Computed properties of Fe2CoPt (P3m1)

Fe2CoPt was modelled from Ru2CoPt (P3m1; itself made from Ru by substitution) by replacing Ru by Fe.

Method
PBE: plane-wave DFT (VASP), gave the structure
SevenNet-0: machine-learned potential, relaxed for itself

Computing times, on virtual CPUs of a shared server
Method | k-points | One run
PBE (VASP) | 17×17×5 | 3 min on 1 CPU
r2SCAN (VASP) | 17×17×5 | 7.1 min on 2 CPUs
SevenNet-0 | n/a | under 1 s on 1 CPU
One run is the wall time to compute the 4-atom cell from scratch, at fixed geometry with those k-points, plus any analysis of its bands, orbitals and charges, which differs between methods.

A machine-learned potential finds that this structure, once disturbed, distorts and gains at least 45 meV per atom. The plasma energy is the unscreened one, from the bands' slopes on the Fermi surface, which was sampled on a fine grid of its own, and not on the k-mesh. It is not the plasmon's energy, which is shifted by transitions between bands. Among metals that have been measured, Drude fits to optical data mostly come within 10% of such values for simple and noble metals. They are up to about 40% lower for transition metals and their compounds, and lower still for strongly correlated ones. The mean over directions is a root mean square. Spin-orbit coupling can matter with Pt: in tests on metals with 5d elements, it lowered the plasma energy by 5% typically and 17% at most. Bulk Fe2CoPt was computed with parallel spins. At its relaxed geometry under PBE, the lower of two antiparallel starts ends about 20 meV per magnetic atom higher, and no other order was tried.

Structure
The crystal is trigonal (P3m1). Its primitive cell in POSCAR format:
Fe2CoPt
1.0
2.6691 0 0
-1.3346 2.3115 0
0 0 8.3799
Co Fe Pt
1 2 1
Direct
0.3333 0.6667 0.1413
0.6667 0.3333 0.3676
0.3333 0.6667 0.6137
0.6667 0.3333 0.8774

Stability
At 0 K, SevenNet-0 finds it unstable, with imaginary vibration at the zone centre (down to 32i cm⁻¹). In PBE it is unstable against its elements.

Properties
Method | Formation energy (eV/atom) | Spin moment per atom (μB) | Volume per atom (Å³) | Drude plasma energy (mean over directions), in eV
PBE | 0.047 | 1.85 | 12.93 | 5.52
SevenNet-0 | 0.045 | n/a | 12.87 | n/a

It has no band gap in PBE, and the states at the Fermi level are mainly Fe d and Co d.